CsSnCO3F (P-6m2)

CsSnCO3F was modelled from CsPbCO3F (P-6m2) by replacing Pb by Sn.

How was it computed?
The geometry is from r2SCAN (our DFT code, 500 eV cutoff) under symmetry constraints. Single-point runs followed with the hybrid HSE06 (our DFT code). Values from PBEsol (our DFT code) follow a separate relaxation.

Computing times, on virtual CPUs of a shared AMD EPYC server
Method | k-points | One run
r2SCAN (our DFT code) | 6×6×6 | 26 s on 1 CPU
PBEsol (our DFT code) | 6×6×6 | 20 s on 1 CPU
mBJ (VASP) | 6×6×6 | not given
HSE06 (our DFT code) | 3×3×3 | 32 s on 1 CPU
DD-r2SCANH (our DFT code) | 3×3×3 | 39 s on 1 CPU
HSE06+BSE (VASP) | 5×5×5 | not given
One run is the wall time to compute the 7-atom cell from scratch, at fixed geometry with those k-points, plus any analysis of its bands, orbitals and charges, which differs between methods. One run of DD-r2SCANH (our DFT code) leaves out the run for its permittivity. The time of a method with +BSE in its name includes its semilocal bands and screening, but not the run whose gap it borrows.

A machine-learned potential finds that this structure, once disturbed, distorts and gains at least 52 meV per atom. The formation energy's elemental references include diamond-cubic C.

Where are the atoms?
The crystal is hexagonal (P-6m2). Its primitive cell in POSCAR format:
CsSnCO3F
1.0
-2.6894 4.6582 0
-2.6894 -4.6582 0
0 0 4.9009
C O F Cs Sn
1 3 1 1 1
Direct
0.6667 0.3333 0.5
0.8049 0.1951 0.5
0.3903 0.1951 0.5
0.8049 0.6097 0.5
0.3333 0.6667 0
0 0 0
0.3333 0.6667 0.5

What is known of its stability?
At 0 K, r2SCAN finds it unstable, with imaginary vibration at the zone centre (down to 258i cm⁻¹).

What does the calculation predict?
Band gap (eV): r2SCAN gives 3.01, HSE06 gives 3.67, PBEsol gives 2.53
Formation energy (eV/atom): r2SCAN gives −1.824, PBEsol gives −1.785
Volume per atom (Å³): r2SCAN gives 17.54, PBEsol gives 17.21
Harmonic-mean electron mass (m_e): r2SCAN gives 0.589, PBEsol gives 0.553

In r2SCAN the gap is indirect; the valence edge is mainly Sn s and O p; the conduction edge is mainly Sn p. The hybrid DD-r2SCANH in our DFT code disagrees on the band gap, giving 4.79 eV. Excitons were added by the Bethe-Salpeter equation (HSE06+BSE, in VASP), on PBEsol bands moved rigidly to the gap of HSE06. The equation's k-mesh and limited bands can put its refractive index 5% off, or 10% near the absorption edge. HSE06's gap is often 1 to 3 eV too narrow in a wide-gap crystal, and about 1 eV in a thin film, which puts the excitons too low by as much, and an index up to 15% too high. In HSE06+BSE, the mean refractive index at 589 nm is 2.21.